Relaxed structures: YCu2

Films of YCu2 with (100) faces were cut to different thicknesses. Each has the bulk's composition, and bare surfaces. The in-plane lattice was held at the bulk's, and all atoms relaxed.

YCu2 (Imma), relaxed in PBEsol:
{"group": "Imma", "cell": {"a": 4.236, "b": 6.724, "c": 7.215}, "sites": [["Cu", "8h", 0, 0.0541, 0.1646], ["Y", "4e", 0, 0.25, 0.5454]]}

The (100) surface of YCu2 (Imma), 4.2 Å film, relaxed in PBEsol:
12
Lattice="6.725 0 0 0 7.2143 0 0 0 15.1181" pbc="T T F"
Cu 0.391 2.458 6.519
Cu 2.972 2.458 6.519
Cu 3.753 4.756 6.519
Cu 6.334 4.756 6.519
Y 5.044 0.349 6.638
Y 1.681 6.865 6.638
Y 5.044 3.258 8.48
Y 1.681 3.956 8.48
Cu 0.391 1.149 8.599
Cu 2.972 1.149 8.599
Cu 3.753 6.065 8.599
Cu 6.334 6.065 8.599

The (100) surface of YCu2 (Imma), 6.4 Å film, relaxed in PBEsol:
18
Lattice="6.725 0 0 0 7.2143 0 0 0 17.2362" pbc="T T F"
Cu 0.428 2.46 6.518
Cu 2.935 2.46 6.518
Cu 3.79 4.754 6.518
Cu 6.297 4.754 6.518
Y 5.044 0.392 6.726
Y 1.681 6.822 6.726
Cu 0.322 1.207 8.618
Cu 3.041 1.207 8.618
Y 5.044 3.371 8.618
Y 1.681 3.843 8.618
Cu 3.684 6.007 8.618
Cu 6.403 6.007 8.618
Y 5.044 0.392 10.51
Y 1.681 6.822 10.51
Cu 0.428 2.46 10.718
Cu 2.935 2.46 10.718
Cu 3.79 4.754 10.718
Cu 6.297 4.754 10.718

The (100) surface of YCu2 (Imma), 8.5 Å film, relaxed in PBEsol:
24
Lattice="6.725 0 0 0 7.2143 0 0 0 19.3543" pbc="T T F"
Cu 0.429 2.459 6.548
Cu 2.934 2.459 6.548
Cu 3.792 4.755 6.548
Cu 6.296 4.755 6.548
Y 5.044 0.374 6.681
Y 1.681 6.841 6.681
Cu 0.322 1.198 8.609
Cu 3.041 1.198 8.609
Cu 3.684 6.017 8.609
Cu 6.403 6.017 8.609
Y 5.044 3.332 8.676
Y 1.681 3.882 8.676
Y 5.044 0.275 10.678
Cu 0.322 2.409 10.745
Cu 3.041 2.409 10.745
Cu 3.684 4.805 10.745
Cu 6.403 4.805 10.745
Y 1.681 6.94 10.678
Y 5.044 3.233 12.673
Y 1.681 3.981 12.673
Cu 0.429 1.148 12.806
Cu 2.934 1.148 12.806
Cu 3.792 6.067 12.806
Cu 6.296 6.067 12.806
